Relaxed structures: Tb2O3

Biaxial strain was applied to Tb2O3 in the (0001) plane. Positive strain is tensile. The atoms and the rest of the lattice relaxed, so that the only stress is the imposed one.

Tb2O3 (P-3m1), spin-polarized, relaxed in PBEsol (VASP):
{"group": "P-3m1", "cell": {"a": 3.668, "c": 5.765}, "sites": [["O", "1a", 0, 0, 0], ["O", "2d", "1/3", "2/3", 0.6468], ["Tb", "2d", "1/3", "2/3", 0.2461]]}

Tb2O3 (P-3m1), spin-polarized, relaxed in r2SCAN (VASP):
{"group": "P-3m1", "cell": {"a": 3.691, "c": 5.923}, "sites": [["O", "1a", 0, 0, 0], ["O", "2d", "1/3", "2/3", 0.6447], ["Tb", "2d", "1/3", "2/3", 0.2487]]}

Tb2O3 (P-3m1), -1% biaxial strain in the (0001) plane, spin-polarized, relaxed in PBEsol (VASP) (doubtful: the cells may be in different spin or electronic states, so their differences needn't come from the stated change):
{"group": "P-3m1", "cell": {"a": 3.632, "c": 5.861}, "sites": [["O", "1a", 0, 0, 0], ["O", "2d", "1/3", "2/3", 0.6438], ["Tb", "2d", "1/3", "2/3", 0.2474]]}

Tb2O3 (P-3m1), -1% biaxial strain in the (0001) plane, spin-polarized, relaxed in r2SCAN (VASP):
{"group": "P-3m1", "cell": {"a": 3.654, "c": 5.988}, "sites": [["O", "1a", 0, 0, 0], ["O", "2d", "1/3", "2/3", 0.6434], ["Tb", "2d", "1/3", "2/3", 0.2483]]}

Tb2O3 (P-3m1), +1% biaxial strain in the (0001) plane, spin-polarized, relaxed in PBEsol (VASP):
{"group": "P-3m1", "cell": {"a": 3.705, "c": 5.696}, "sites": [["O", "1a", 0, 0, 0], ["O", "2d", "1/3", "2/3", 0.6488], ["Tb", "2d", "1/3", "2/3", 0.2459]]}

Tb2O3 (P-3m1), +1% biaxial strain in the (0001) plane, spin-polarized, relaxed in r2SCAN (VASP):
{"group": "P-3m1", "cell": {"a": 3.727, "c": 5.863}, "sites": [["O", "1a", 0, 0, 0], ["O", "2d", "1/3", "2/3", 0.6461], ["Tb", "2d", "1/3", "2/3", 0.2491]]}

Tb2O3 (P-3m1), +2% biaxial strain in the (0001) plane, spin-polarized, relaxed in PBEsol (VASP) (doubtful: the cells may be in different spin or electronic states, so their differences needn't come from the stated change):
{"group": "P-3m1", "cell": {"a": 3.742, "c": 5.66}, "sites": [["O", "1a", 0, 0, 0], ["O", "2d", "1/3", "2/3", 0.6495], ["Tb", "2d", "1/3", "2/3", 0.2477]]}

Tb2O3 (P-3m1), +2% biaxial strain in the (0001) plane, spin-polarized, relaxed in r2SCAN (VASP):
{"group": "P-3m1", "cell": {"a": 3.764, "c": 5.796}, "sites": [["O", "1a", 0, 0, 0], ["O", "2d", "1/3", "2/3", 0.6477], ["Tb", "2d", "1/3", "2/3", 0.2491]]}

Tb2O3 (P-3m1), +2% biaxial strain in the (0001) plane, other dimensions held, spin-polarized, relaxed in PBEsol (VASP) (doubtful: the cells may be in different spin or electronic states, so their differences needn't come from the stated change):
{"group": "P-3m1", "cell": {"a": 3.742, "c": 5.765}, "sites": [["O", "1a", 0, 0, 0], ["O", "2d", "1/3", "2/3", 0.6476], ["Tb", "2d", "1/3", "2/3", 0.2492]]}

Tb2O3 (P-3m1), +2% biaxial strain in the (0001) plane, other dimensions held, spin-polarized, relaxed in r2SCAN (VASP):
{"group": "P-3m1", "cell": {"a": 3.764, "c": 5.924}, "sites": [["O", "1a", 0, 0, 0], ["O", "2d", "1/3", "2/3", 0.6459], ["Tb", "2d", "1/3", "2/3", 0.2508]]}
